Relaxed structures: W2MoS4Se2

In W2MoS4Se2, every W atom was replaced by Ti or Re. Each began in the structure of W2MoS4Se2, and the atoms and the lattice relaxed within its symmetry.

W2MoS4Se2 (P-6m2), relaxed in rVV10:
{"group": "P-6m2", "cell": {"a": 3.255, "c": 19.587}, "sites": [["Mo", "1a", 0, 0, 0], ["S", "2g", 0, 0, 0.2484], ["S", "2g", 0, 0, 0.4088], ["Se", "2i", "2/3", "1/3", 0.0879], ["W", "2i", "2/3", "1/3", 0.3286]]}

W2MoS4Se2 (P-6m2), relaxed in HSE06+D3(BJ):
{"group": "P-6m2", "cell": {"a": 3.154, "c": 18.769}, "sites": [["Mo", "1a", 0, 0, 0], ["S", "2g", 0, 0, 0.2439], ["S", "2g", 0, 0, 0.4091], ["Se", "2i", "2/3", "1/3", 0.0897], ["W", "2i", "2/3", "1/3", 0.3265]]}

Ti2MoS4Se2 (P-6m2), unstable to distortion according to a learned potential, relaxed in r2SCAN+D3(BJ):
{"group": "P-6m2", "cell": {"a": 3.32, "c": 18.915}, "sites": [["Mo", "1a", 0, 0, 0], ["S", "2g", 0, 0, 0.2497], ["S", "2g", 0, 0, 0.4079], ["Se", "2i", "2/3", "1/3", 0.0871], ["Ti", "2i", "2/3", "1/3", 0.3292]]}

Ti2MoS4Se2 (P-6m2), unstable to distortion according to a learned potential, relaxed in HSE06+D3(BJ):
{"group": "P-6m2", "cell": {"a": 3.265, "c": 18.338}, "sites": [["Mo", "1a", 0, 0, 0], ["S", "2g", 0, 0, 0.2465], ["S", "2g", 0, 0, 0.409], ["Se", "2i", "2/3", "1/3", 0.0896], ["Ti", "2i", "2/3", "1/3", 0.328]]}

Re2MoS4Se2 (P-6m2), spin-polarized, unstable to distortion according to a learned potential, relaxed in r2SCAN+D3(BJ) (doubtful):
{"group": "P-6m2", "cell": {"a": 3.267, "c": 19.013}, "sites": [["Mo", "1a", 0, 0, 0], ["Re", "2i", "2/3", "1/3", 0.3281], ["S", "2g", 0, 0, 0.251], ["S", "2g", 0, 0, 0.4053], ["Se", "2i", "2/3", "1/3", 0.0877]]}

Re2MoS4Se2 (P-6m2), spin-polarized, unstable to distortion according to a learned potential, relaxed in HSE06+D3(BJ) (doubtful):
{"group": "P-6m2", "cell": {"a": 3.207, "c": 18.344}, "sites": [["Mo", "1a", 0, 0, 0], ["Re", "2i", "2/3", "1/3", 0.328], ["S", "2g", 0, 0, 0.2475], ["S", "2g", 0, 0, 0.4088], ["Se", "2i", "2/3", "1/3", 0.0907]]}

Ti2MoS4Se2 (P-6m2), held on the lattice of W2MoS4Se2, relaxed in rVV10:
{"group": "P-6m2", "cell": {"a": 3.255, "c": 19.584}, "sites": [["Mo", "1a", 0, 0, 0], ["S", "2g", 0, 0, 0.2523], ["S", "2g", 0, 0, 0.4099], ["Se", "2i", "2/3", "1/3", 0.0883], ["Ti", "2i", "2/3", "1/3", 0.3314]]}

Ti2MoS4Se2 (P-6m2), held on the lattice of W2MoS4Se2, relaxed in r2SCAN+D3(BJ):
{"group": "P-6m2", "cell": {"a": 3.207, "c": 19.509}, "sites": [["Mo", "1a", 0, 0, 0], ["S", "2g", 0, 0, 0.2512], ["S", "2g", 0, 0, 0.4076], ["Se", "2i", "2/3", "1/3", 0.0868], ["Ti", "2i", "2/3", "1/3", 0.3296]]}

Ti2MoS4Se2 (P-6m2), held on the lattice of W2MoS4Se2, relaxed in HSE06+D3(BJ):
{"group": "P-6m2", "cell": {"a": 3.154, "c": 18.77}, "sites": [["Mo", "1a", 0, 0, 0], ["S", "2g", 0, 0, 0.2475], ["S", "2g", 0, 0, 0.4095], ["Se", "2i", "2/3", "1/3", 0.0899], ["Ti", "2i", "2/3", "1/3", 0.3286]]}
